Relaxed structures: TiVSi4

Films of TiVSi4 with (110) faces were cut to different thicknesses. Each has the bulk's composition, and bare surfaces. Indices refer to the conventional cell of the ordered crystal (F222). The in-plane lattice was held at the bulk's, and all atoms relaxed.

The (110) surface of TiVSi4 (F222), 6.0 Å film, relaxed in PBEsol (GPAW):
18
Lattice="8.4181 0 0 0 4.653 0 0 0 18.3419" pbc="T T F"
Si 4.427 2.075 6.622
Si 1.799 4.42 6.605
Ti 6.389 3.521 7.121
V 0.005 1.166 7.367
Si 2.188 2.262 7.706
Si 4.161 4.533 7.719
Si 6.256 1.172 8.43
Si 0.03 3.48 8.451
Ti 2.148 0.007 9.171
V 4.163 2.333 9.171
Si 0.03 1.187 9.891
Si 6.256 3.494 9.912
Si 4.161 0.133 10.623
Si 2.188 2.404 10.635
V 0.005 3.501 10.975
Ti 6.389 1.146 11.22
Si 1.799 0.247 11.737
Si 4.427 2.592 11.72
